Relaxed structures: Ge3Si3C2

Hydrostatic pressure was applied to Ge3Si3C2. The atoms and the lattice relaxed at each pressure.

Ge3Si3C2 (Pmm2), relaxed in N12 (VASP):
{"group": "Pmm2", "cell": {"a": 3.48, "b": 3.522, "c": 10.033}, "sites": [["C", "1b", 0, 0.5, 0.1409], ["C", "1c", 0.5, 0, 0.3519], ["Ge", "1a", 0, 0, 0.2472], ["Ge", "1c", 0.5, 0, 0.8968], ["Ge", "1d", 0.5, 0.5, 0.4598], ["Si", "1a", 0, 0, 0.7486], ["Si", "1b", 0, 0.5, 0.6104], ["Si", "1d", 0.5, 0.5, 0.0444]]}

Ge3Si3C2 (Pmm2), relaxed in rSCAN (GPAW):
{"group": "Pmm2", "cell": {"a": 3.522, "b": 3.561, "c": 10.111}, "sites": [["C", "1b", 0, 0.5, 0.1413], ["C", "1c", 0.5, 0, 0.3519], ["Ge", "1a", 0, 0, 0.2479], ["Ge", "1c", 0.5, 0, 0.8966], ["Ge", "1d", 0.5, 0.5, 0.4603], ["Si", "1a", 0, 0, 0.749], ["Si", "1b", 0, 0.5, 0.6097], ["Si", "1d", 0.5, 0.5, 0.0433]]}

Ge3Si3C2 (Pmm2), relaxed in HSE12s (our DFT code):
{"group": "Pmm2", "cell": {"a": 3.507, "b": 3.547, "c": 10.087}, "sites": [["C", "1b", 0, 0.5, 0.1421], ["C", "1c", 0.5, 0, 0.3515], ["Ge", "1a", 0, 0, 0.2478], ["Ge", "1c", 0.5, 0, 0.8969], ["Ge", "1d", 0.5, 0.5, 0.4592], ["Si", "1a", 0, 0, 0.7493], ["Si", "1b", 0, 0.5, 0.6092], ["Si", "1d", 0.5, 0.5, 0.044]]}

Ge3Si3C2 (Pmm2), at 1.5 GPa, relaxed in r2SCAN (our DFT code):
{"group": "Pmm2", "cell": {"a": 3.508, "b": 3.547, "c": 10.063}, "sites": [["C", "1b", 0, 0.5, 0.1413], ["C", "1c", 0.5, 0, 0.3518], ["Ge", "1a", 0, 0, 0.2478], ["Ge", "1c", 0.5, 0, 0.8967], ["Ge", "1d", 0.5, 0.5, 0.4602], ["Si", "1a", 0, 0, 0.7496], ["Si", "1b", 0, 0.5, 0.6095], ["Si", "1d", 0.5, 0.5, 0.0432]]}

Ge3Si3C2 (Pmm2), at 1.5 GPa, relaxed in PBEsol (our DFT code):
{"group": "Pmm2", "cell": {"a": 3.494, "b": 3.538, "c": 10.062}, "sites": [["C", "1b", 0, 0.5, 0.1417], ["C", "1c", 0.5, 0, 0.3513], ["Ge", "1a", 0, 0, 0.2474], ["Ge", "1c", 0.5, 0, 0.8976], ["Ge", "1d", 0.5, 0.5, 0.4584], ["Si", "1a", 0, 0, 0.7493], ["Si", "1b", 0, 0.5, 0.6093], ["Si", "1d", 0.5, 0.5, 0.0451]]}

Ge3Si3C2 (Pmm2), at 1.5 GPa, relaxed in N12 (VASP):
{"group": "Pmm2", "cell": {"a": 3.465, "b": 3.508, "c": 9.996}, "sites": [["C", "1b", 0, 0.5, 0.141], ["C", "1c", 0.5, 0, 0.3518], ["Ge", "1a", 0, 0, 0.2471], ["Ge", "1c", 0.5, 0, 0.897], ["Ge", "1d", 0.5, 0.5, 0.4595], ["Si", "1a", 0, 0, 0.7486], ["Si", "1b", 0, 0.5, 0.6103], ["Si", "1d", 0.5, 0.5, 0.0447]]}

Ge3Si3C2 (Pmm2), at 1.5 GPa, relaxed in LDA (GPAW):
{"group": "Pmm2", "cell": {"a": 3.475, "b": 3.52, "c": 10.021}, "sites": [["C", "1b", 0, 0.5, 0.1417], ["C", "1c", 0.5, 0, 0.3513], ["Ge", "1a", 0, 0, 0.2475], ["Ge", "1c", 0.5, 0, 0.8977], ["Ge", "1d", 0.5, 0.5, 0.4581], ["Si", "1a", 0, 0, 0.749], ["Si", "1b", 0, 0.5, 0.6092], ["Si", "1d", 0.5, 0.5, 0.0455]]}

Ge3Si3C2 (Pmm2), at 1.5 GPa, relaxed in HSE06 (our DFT code):
{"group": "Pmm2", "cell": {"a": 3.501, "b": 3.54, "c": 10.066}, "sites": [["C", "1b", 0, 0.5, 0.1419], ["C", "1c", 0.5, 0, 0.3515], ["Ge", "1a", 0, 0, 0.2477], ["Ge", "1c", 0.5, 0, 0.897], ["Ge", "1d", 0.5, 0.5, 0.4592], ["Si", "1a", 0, 0, 0.7494], ["Si", "1b", 0, 0.5, 0.6092], ["Si", "1d", 0.5, 0.5, 0.0441]]}

Ge3Si3C2 (Pmm2), at 3 GPa, relaxed in r2SCAN (our DFT code):
{"group": "Pmm2", "cell": {"a": 3.494, "b": 3.533, "c": 10.028}, "sites": [["C", "1b", 0, 0.5, 0.1413], ["C", "1c", 0.5, 0, 0.3517], ["Ge", "1a", 0, 0, 0.2477], ["Ge", "1c", 0.5, 0, 0.8968], ["Ge", "1d", 0.5, 0.5, 0.4599], ["Si", "1a", 0, 0, 0.7496], ["Si", "1b", 0, 0.5, 0.6094], ["Si", "1d", 0.5, 0.5, 0.0435]]}

Ge3Si3C2 (Pmm2), at 3 GPa, relaxed in PBEsol (our DFT code):
{"group": "Pmm2", "cell": {"a": 3.48, "b": 3.524, "c": 10.027}, "sites": [["C", "1b", 0, 0.5, 0.1418], ["C", "1c", 0.5, 0, 0.3512], ["Ge", "1a", 0, 0, 0.2474], ["Ge", "1c", 0.5, 0, 0.8978], ["Ge", "1d", 0.5, 0.5, 0.4581], ["Si", "1a", 0, 0, 0.7493], ["Si", "1b", 0, 0.5, 0.6092], ["Si", "1d", 0.5, 0.5, 0.0453]]}

Ge3Si3C2 (Pmm2), at 3 GPa, relaxed in N12 (VASP):
{"group": "Pmm2", "cell": {"a": 3.451, "b": 3.494, "c": 9.962}, "sites": [["C", "1b", 0, 0.5, 0.141], ["C", "1c", 0.5, 0, 0.3517], ["Ge", "1a", 0, 0, 0.2471], ["Ge", "1c", 0.5, 0, 0.8971], ["Ge", "1d", 0.5, 0.5, 0.4592], ["Si", "1a", 0, 0, 0.7486], ["Si", "1b", 0, 0.5, 0.6102], ["Si", "1d", 0.5, 0.5, 0.045]]}

Ge3Si3C2 (Pmm2), at 3 GPa, relaxed in LDA (GPAW):
{"group": "Pmm2", "cell": {"a": 3.461, "b": 3.506, "c": 9.989}, "sites": [["C", "1b", 0, 0.5, 0.1418], ["C", "1c", 0.5, 0, 0.3513], ["Ge", "1a", 0, 0, 0.2474], ["Ge", "1c", 0.5, 0, 0.8978], ["Ge", "1d", 0.5, 0.5, 0.4579], ["Si", "1a", 0, 0, 0.7489], ["Si", "1b", 0, 0.5, 0.6091], ["Si", "1d", 0.5, 0.5, 0.0457]]}

Ge3Si3C2 (Pmm2), at 3 GPa, relaxed in HSE06 (our DFT code):
{"group": "Pmm2", "cell": {"a": 3.488, "b": 3.526, "c": 10.031}, "sites": [["C", "1b", 0, 0.5, 0.142], ["C", "1c", 0.5, 0, 0.3515], ["Ge", "1a", 0, 0, 0.2477], ["Ge", "1c", 0.5, 0, 0.8971], ["Ge", "1d", 0.5, 0.5, 0.459], ["Si", "1a", 0, 0, 0.7494], ["Si", "1b", 0, 0.5, 0.6091], ["Si", "1d", 0.5, 0.5, 0.0443]]}

Ge3Si3C2 (Pmm2), at 4.5 GPa, relaxed in r2SCAN (our DFT code):
{"group": "Pmm2", "cell": {"a": 3.481, "b": 3.52, "c": 9.994}, "sites": [["C", "1b", 0, 0.5, 0.1414], ["C", "1c", 0.5, 0, 0.3516], ["Ge", "1a", 0, 0, 0.2477], ["Ge", "1c", 0.5, 0, 0.8969], ["Ge", "1d", 0.5, 0.5, 0.4597], ["Si", "1a", 0, 0, 0.7496], ["Si", "1b", 0, 0.5, 0.6094], ["Si", "1d", 0.5, 0.5, 0.0437]]}

Ge3Si3C2 (Pmm2), at 4.5 GPa, relaxed in PBEsol (our DFT code):
{"group": "Pmm2", "cell": {"a": 3.466, "b": 3.511, "c": 9.993}, "sites": [["C", "1b", 0, 0.5, 0.1418], ["C", "1c", 0.5, 0, 0.3512], ["Ge", "1a", 0, 0, 0.2473], ["Ge", "1c", 0.5, 0, 0.8979], ["Ge", "1d", 0.5, 0.5, 0.4579], ["Si", "1a", 0, 0, 0.7493], ["Si", "1b", 0, 0.5, 0.6091], ["Si", "1d", 0.5, 0.5, 0.0455]]}

Ge3Si3C2 (Pmm2), at 4.5 GPa, relaxed in N12 (VASP):
{"group": "Pmm2", "cell": {"a": 3.438, "b": 3.482, "c": 9.928}, "sites": [["C", "1b", 0, 0.5, 0.1411], ["C", "1c", 0.5, 0, 0.3516], ["Ge", "1a", 0, 0, 0.247], ["Ge", "1c", 0.5, 0, 0.8973], ["Ge", "1d", 0.5, 0.5, 0.4589], ["Si", "1a", 0, 0, 0.7486], ["Si", "1b", 0, 0.5, 0.6101], ["Si", "1d", 0.5, 0.5, 0.0452]]}

Ge3Si3C2 (Pmm2), at 4.5 GPa, relaxed in LDA (GPAW):
{"group": "Pmm2", "cell": {"a": 3.447, "b": 3.494, "c": 9.96}, "sites": [["C", "1b", 0, 0.5, 0.1418], ["C", "1c", 0.5, 0, 0.3513], ["Ge", "1a", 0, 0, 0.2473], ["Ge", "1c", 0.5, 0, 0.898], ["Ge", "1d", 0.5, 0.5, 0.4577], ["Si", "1a", 0, 0, 0.7489], ["Si", "1b", 0, 0.5, 0.6091], ["Si", "1d", 0.5, 0.5, 0.0459]]}

Ge3Si3C2 (Pmm2), at 4.5 GPa, relaxed in HSE06 (our DFT code):
{"group": "Pmm2", "cell": {"a": 3.476, "b": 3.514, "c": 9.997}, "sites": [["C", "1b", 0, 0.5, 0.142], ["C", "1c", 0.5, 0, 0.3514], ["Ge", "1a", 0, 0, 0.2477], ["Ge", "1c", 0.5, 0, 0.8972], ["Ge", "1d", 0.5, 0.5, 0.4588], ["Si", "1a", 0, 0, 0.7494], ["Si", "1b", 0, 0.5, 0.609], ["Si", "1d", 0.5, 0.5, 0.0446]]}

Ge3Si3C2 (Pmm2), at 6 GPa, relaxed in r2SCAN (our DFT code):
{"group": "Pmm2", "cell": {"a": 3.468, "b": 3.507, "c": 9.962}, "sites": [["C", "1b", 0, 0.5, 0.1414], ["C", "1c", 0.5, 0, 0.3516], ["Ge", "1a", 0, 0, 0.2477], ["Ge", "1c", 0.5, 0, 0.897], ["Ge", "1d", 0.5, 0.5, 0.4595], ["Si", "1a", 0, 0, 0.7496], ["Si", "1b", 0, 0.5, 0.6093], ["Si", "1d", 0.5, 0.5, 0.0439]]}

Ge3Si3C2 (Pmm2), at 6 GPa, relaxed in PBEsol (our DFT code):
{"group": "Pmm2", "cell": {"a": 3.452, "b": 3.498, "c": 9.962}, "sites": [["C", "1b", 0, 0.5, 0.1419], ["C", "1c", 0.5, 0, 0.3512], ["Ge", "1a", 0, 0, 0.2473], ["Ge", "1c", 0.5, 0, 0.898], ["Ge", "1d", 0.5, 0.5, 0.4577], ["Si", "1a", 0, 0, 0.7493], ["Si", "1b", 0, 0.5, 0.6091], ["Si", "1d", 0.5, 0.5, 0.0457]]}

Ge3Si3C2 (Pmm2), at 6 GPa, relaxed in N12 (VASP):
{"group": "Pmm2", "cell": {"a": 3.425, "b": 3.469, "c": 9.897}, "sites": [["C", "1b", 0, 0.5, 0.1412], ["C", "1c", 0.5, 0, 0.3515], ["Ge", "1a", 0, 0, 0.247], ["Ge", "1c", 0.5, 0, 0.8974], ["Ge", "1d", 0.5, 0.5, 0.4587], ["Si", "1a", 0, 0, 0.7486], ["Si", "1b", 0, 0.5, 0.61], ["Si", "1d", 0.5, 0.5, 0.0455]]}

Ge3Si3C2 (Pmm2), at 6 GPa, relaxed in LDA (GPAW):
{"group": "Pmm2", "cell": {"a": 3.433, "b": 3.482, "c": 9.933}, "sites": [["C", "1b", 0, 0.5, 0.1418], ["C", "1c", 0.5, 0, 0.3513], ["Ge", "1a", 0, 0, 0.2473], ["Ge", "1c", 0.5, 0, 0.8981], ["Ge", "1d", 0.5, 0.5, 0.4574], ["Si", "1a", 0, 0, 0.7489], ["Si", "1b", 0, 0.5, 0.6091], ["Si", "1d", 0.5, 0.5, 0.0461]]}

Ge3Si3C2 (Pmm2), at 6 GPa, relaxed in rSCAN (GPAW):
{"group": "Pmm2", "cell": {"a": 3.469, "b": 3.507, "c": 9.975}, "sites": [["C", "1b", 0, 0.5, 0.1415], ["C", "1c", 0.5, 0, 0.3516], ["Ge", "1a", 0, 0, 0.2477], ["Ge", "1c", 0.5, 0, 0.897], ["Ge", "1d", 0.5, 0.5, 0.4593], ["Si", "1a", 0, 0, 0.7491], ["Si", "1b", 0, 0.5, 0.6094], ["Si", "1d", 0.5, 0.5, 0.0443]]}

Ge3Si3C2 (Pmm2), at 6 GPa, relaxed in HSE06 (our DFT code):
{"group": "Pmm2", "cell": {"a": 3.464, "b": 3.502, "c": 9.964}, "sites": [["C", "1b", 0, 0.5, 0.1421], ["C", "1c", 0.5, 0, 0.3513], ["Ge", "1a", 0, 0, 0.2476], ["Ge", "1c", 0.5, 0, 0.8973], ["Ge", "1d", 0.5, 0.5, 0.4586], ["Si", "1a", 0, 0, 0.7494], ["Si", "1b", 0, 0.5, 0.6089], ["Si", "1d", 0.5, 0.5, 0.0448]]}

Ge3Si3C2 (Pmm2), at 6 GPa, relaxed in HSE12s (our DFT code):
{"group": "Pmm2", "cell": {"a": 3.458, "b": 3.496, "c": 9.952}, "sites": [["C", "1b", 0, 0.5, 0.1423], ["C", "1c", 0.5, 0, 0.3512], ["Ge", "1a", 0, 0, 0.2477], ["Ge", "1c", 0.5, 0, 0.8973], ["Ge", "1d", 0.5, 0.5, 0.4584], ["Si", "1a", 0, 0, 0.7494], ["Si", "1b", 0, 0.5, 0.6088], ["Si", "1d", 0.5, 0.5, 0.0449]]}
